Relaxed structures: Sr3NBi

In Sr3NBi, one N atom in 7 was replaced by Si, S or As. All runs used one cell of 35 atoms, in which the atoms and the lattice relaxed.

Sr3NBi (Pm-3m), relaxed in r2SCAN:
{"group": "Pm-3m", "cell": {"a": 5.223}, "sites": [["Bi", "1a", 0, 0, 0], ["N", "1b", 0.5, 0.5, 0.5], ["Sr", "3c", 0, 0.5, 0.5]]}

Sr3NBi (Pm-3m), relaxed in PBEsol:
{"group": "Pm-3m", "cell": {"a": 5.171}, "sites": [["Bi", "1a", 0, 0, 0], ["N", "1b", 0.5, 0.5, 0.5], ["Sr", "3c", 0, 0.5, 0.5]]}

Sr3NBi (Pm-3m), relaxed in r2SCAN+rVV10:
{"group": "Pm-3m", "cell": {"a": 5.198}, "sites": [["Bi", "1a", 0, 0, 0], ["N", "1b", 0.5, 0.5, 0.5], ["Sr", "3c", 0, 0.5, 0.5]]}

Si substituting for N in Sr3NBi (Pm-3m), 1 in 7, spin-polarized, relaxed in r2SCAN:
{"group": "R-3", "cell": {"a": 19.928, "c": 9.165}, "sites": [["Bi", "3a", 0, 0, 0], ["Bi", "18f", 0.048, 0.2403, 0.6677], ["N", "18f", 0.0494, 0.2418, 0.1614], ["Si", "3b", 0, 0, 0.5], ["Sr", "9e", 0, 0.5, 0], ["Sr", "18f", 0.0217, 0.6199, 0.3351], ["Sr", "18f", 0.0244, 0.129, 0.319], ["Sr", "18f", 0.0733, 0.8552, 0.9998]]}

Si substituting for N in Sr3NBi (Pm-3m), 1 in 7, spin-polarized, relaxed in PBEsol:
{"group": "R-3", "cell": {"a": 19.714, "c": 9.072}, "sites": [["Bi", "3a", 0, 0, 0], ["Bi", "18f", 0.0478, 0.2395, 0.6673], ["N", "18f", 0.0494, 0.2419, 0.1611], ["Si", "3b", 0, 0, 0.5], ["Sr", "9e", 0, 0.5, 0], ["Sr", "18f", 0.022, 0.62, 0.3352], ["Sr", "18f", 0.0247, 0.129, 0.3186], ["Sr", "18f", 0.0732, 0.8551, 0.9997]]}

Si substituting for N in Sr3NBi (Pm-3m), 1 in 7, spin-polarized, relaxed in r2SCAN+rVV10:
{"group": "R-3", "cell": {"a": 19.827, "c": 9.12}, "sites": [["Bi", "3a", 0, 0, 0], ["Bi", "18f", 0.0479, 0.24, 0.6676], ["N", "18f", 0.0494, 0.2419, 0.1611], ["Si", "3b", 0, 0, 0.5], ["Sr", "9e", 0, 0.5, 0], ["Sr", "18f", 0.0219, 0.62, 0.3354], ["Sr", "18f", 0.0245, 0.129, 0.319], ["Sr", "18f", 0.0731, 0.8552, 0.9998]]}

S substituting for N in Sr3NBi (Pm-3m), 1 in 7, relaxed in r2SCAN:
{"group": "R-3", "cell": {"a": 19.763, "c": 9.152}, "sites": [["Bi", "3a", 0, 0, 0], ["Bi", "18f", 0.0473, 0.2373, 0.6662], ["N", "18f", 0.0482, 0.24, 0.1638], ["S", "3b", 0, 0, 0.5], ["Sr", "9e", 0, 0.5, 0], ["Sr", "18f", 0.0221, 0.6198, 0.3343], ["Sr", "18f", 0.0248, 0.128, 0.3186], ["Sr", "18f", 0.0733, 0.8557, 0.9994]]}

S substituting for N in Sr3NBi (Pm-3m), 1 in 7, relaxed in PBEsol:
{"group": "R-3", "cell": {"a": 19.561, "c": 9.058}, "sites": [["Bi", "3a", 0, 0, 0], ["Bi", "18f", 0.0473, 0.2372, 0.666], ["N", "18f", 0.0482, 0.2401, 0.1636], ["S", "3b", 0, 0, 0.5], ["Sr", "9e", 0, 0.5, 0], ["Sr", "18f", 0.0222, 0.6198, 0.3346], ["Sr", "18f", 0.0249, 0.1278, 0.3189], ["Sr", "18f", 0.0732, 0.8557, 0.9995]]}

S substituting for N in Sr3NBi (Pm-3m), 1 in 7, relaxed in r2SCAN+rVV10:
{"group": "R-3", "cell": {"a": 19.665, "c": 9.107}, "sites": [["Bi", "3a", 0, 0, 0], ["Bi", "18f", 0.0473, 0.2372, 0.6661], ["N", "18f", 0.0482, 0.2401, 0.1636], ["S", "3b", 0, 0, 0.5], ["Sr", "9e", 0, 0.5, 0], ["Sr", "18f", 0.0222, 0.6198, 0.3346], ["Sr", "18f", 0.0248, 0.1279, 0.3187], ["Sr", "18f", 0.0732, 0.8557, 0.9994]]}

As substituting for N in Sr3NBi (Pm-3m), 1 in 7, relaxed in r2SCAN:
{"group": "R-3", "cell": {"a": 19.863, "c": 9.202}, "sites": [["As", "3b", 0, 0, 0.5], ["Bi", "3a", 0, 0, 0], ["Bi", "18f", 0.0478, 0.2396, 0.6677], ["N", "18f", 0.0493, 0.2417, 0.1613], ["Sr", "9e", 0, 0.5, 0], ["Sr", "18f", 0.022, 0.62, 0.335], ["Sr", "18f", 0.0244, 0.1279, 0.3171], ["Sr", "18f", 0.0733, 0.8553, 0.9998]]}

As substituting for N in Sr3NBi (Pm-3m), 1 in 7, relaxed in PBEsol:
{"group": "R-3", "cell": {"a": 19.66, "c": 9.107}, "sites": [["As", "3b", 0, 0, 0.5], ["Bi", "3a", 0, 0, 0], ["Bi", "18f", 0.0477, 0.2391, 0.6673], ["N", "18f", 0.0494, 0.2419, 0.161], ["Sr", "9e", 0, 0.5, 0], ["Sr", "18f", 0.0221, 0.62, 0.3354], ["Sr", "18f", 0.0245, 0.128, 0.3171], ["Sr", "18f", 0.0732, 0.8552, 0.9998]]}

As substituting for N in Sr3NBi (Pm-3m), 1 in 7, relaxed in r2SCAN+rVV10:
{"group": "R-3", "cell": {"a": 19.765, "c": 9.156}, "sites": [["As", "3b", 0, 0, 0.5], ["Bi", "3a", 0, 0, 0], ["Bi", "18f", 0.0477, 0.2394, 0.6675], ["N", "18f", 0.0494, 0.2419, 0.161], ["Sr", "9e", 0, 0.5, 0], ["Sr", "18f", 0.0221, 0.62, 0.3353], ["Sr", "18f", 0.0244, 0.128, 0.3172], ["Sr", "18f", 0.0732, 0.8552, 0.9998]]}
